Relaxed structures: AuGaSe2

In AuGaSe2, every Se atom was replaced by S or Te. Each began in the structure of AuGaSe2, and the atoms and the lattice relaxed within its symmetry.

AuGaS2 (P4/nmm), held on the lattice of AuGaSe2, relaxed in PBE+D3(BJ) (GPAW):
{"group": "P4/nmm", "origin": 2, "cell": {"a": 3.823, "c": 10.934}, "sites": [["Au", "2c", 0.25, 0.25, 0.8572], ["Ga", "2c", 0.25, 0.25, 0.3781], ["S", "2c", 0.25, 0.25, 0.1515], ["S", "2c", 0.25, 0.25, 0.6067]]}
